Relaxed structures: TiPd

Films of TiPd with (100) faces were cut to different thicknesses. Each has the bulk's composition, and bare surfaces. The in-plane lattice was held at the bulk's, and all atoms relaxed.

TiPd (Pmma), relaxed in PBEsol (our DFT code):
{"group": "Pmma", "cell": {"a": 4.525, "b": 2.759, "c": 4.837}, "sites": [["Pd", "2f", 0.25, 0.5, 0.3134], ["Ti", "2e", 0.25, 0, 0.7986]]}

The (100) surface of TiPd (Pmma), 6.8 Å film, relaxed in PBEsol (our DFT code):
6
Lattice="2.7589 0 0 0 4.8371 0 0 0 17.5251" pbc="T T F"
Ti 0 3.848 6.495
Pd 1.379 1.418 6.562
Ti 0 1.081 8.763
Pd 1.379 3.44 8.763
Pd 1.379 1.418 10.963
Ti 0 3.848 11.03

The (100) surface of TiPd (Pmma), 6.8 Å film, relaxed in r2SCAN (VASP) (doubtful):
6
Lattice="2.7835 0 0 0 4.8742 0 0 0 17.5251" pbc="T T F"
Ti 0 3.744 6.448
Pd 1.392 1.307 6.539
Ti 0 1.313 8.763
Pd 1.392 3.752 8.763
Pd 1.392 1.307 10.986
Ti 0 3.744 11.077

The (100) surface of TiPd (Pmma), 9.1 Å film, relaxed in PBEsol (our DFT code):
8
Lattice="2.7589 0 0 0 4.8371 0 0 0 19.7877" pbc="T T F"
Pd 1.379 1.224 6.468
Ti 0 3.631 6.572
Ti 0 0.95 8.663
Pd 1.379 3.328 8.833
Pd 1.379 1.509 10.955
Ti 0 3.887 11.124
Ti 0 1.206 13.216
Pd 1.379 3.613 13.32

The (100) surface of TiPd (Pmma), 9.1 Å film, relaxed in r2SCAN (VASP):
8
Lattice="2.7835 0 0 0 4.8742 0 0 0 19.7877" pbc="T T F"
Pd 1.392 1.233 6.451
Ti 0 3.653 6.537
Ti 0 0.972 8.66
Pd 1.392 3.362 8.816
Pd 1.392 1.513 10.972
Ti 0 3.903 11.128
Ti 0 1.221 13.251
Pd 1.392 3.641 13.337

The (100) surface of TiPd (Pmma), 11.3 Å film, relaxed in PBEsol (our DFT code):
10
Lattice="2.7589 0 0 0 4.8371 0 0 0 22.0503" pbc="T T F"
Ti 0 3.8 6.531
Pd 1.379 1.387 6.556
Ti 0 1.033 8.752
Pd 1.379 3.374 8.768
Pd 1.379 1.583 11.025
Ti 0 3.957 11.025
Ti 0 1.033 13.298
Pd 1.379 3.374 13.282
Pd 1.379 1.387 15.494
Ti 0 3.8 15.519

The (100) surface of TiPd (Pmma), 11.3 Å film, relaxed in r2SCAN (VASP):
10
Lattice="2.7835 0 0 0 4.8742 0 0 0 22.0503" pbc="T T F"
Pd 1.392 1.36 6.512
Ti 0 3.789 6.475
Ti 0 1.074 8.725
Pd 1.392 3.433 8.74
Pd 1.392 1.612 11.025
Ti 0 3.992 11.025
Ti 0 1.074 13.325
Pd 1.392 3.433 13.31
Pd 1.392 1.36 15.539
Ti 0 3.789 15.575

The (100) surface of TiPd (Pmma), 13.6 Å film, relaxed in PBEsol (our DFT code):
12
Lattice="2.7589 0 0 0 4.8371 0 0 0 24.3129" pbc="T T F"
Pd 1.379 1.301 6.543
Ti 0 3.709 6.538
Ti 0 0.967 8.738
Pd 1.379 3.319 8.782
Pd 1.379 1.524 11.002
Ti 0 3.88 11.058
Ti 0 0.957 13.255
Pd 1.379 3.313 13.311
Pd 1.379 1.518 15.531
Ti 0 3.87 15.575
Ti 0 1.128 17.775
Pd 1.379 3.536 17.77

The (100) surface of TiPd (Pmma), 13.6 Å film, relaxed in r2SCAN (VASP):
12
Lattice="2.7835 0 0 0 4.8742 0 0 0 24.3129" pbc="T T F"
Pd 1.392 1.263 6.489
Ti 0 3.686 6.475
Ti 0 0.989 8.701
Pd 1.392 3.359 8.743
Pd 1.392 1.532 10.989
Ti 0 3.896 11.046
Ti 0 0.978 13.267
Pd 1.392 3.342 13.324
Pd 1.392 1.515 15.569
Ti 0 3.885 15.612
Ti 0 1.188 17.838
Pd 1.392 3.611 17.824
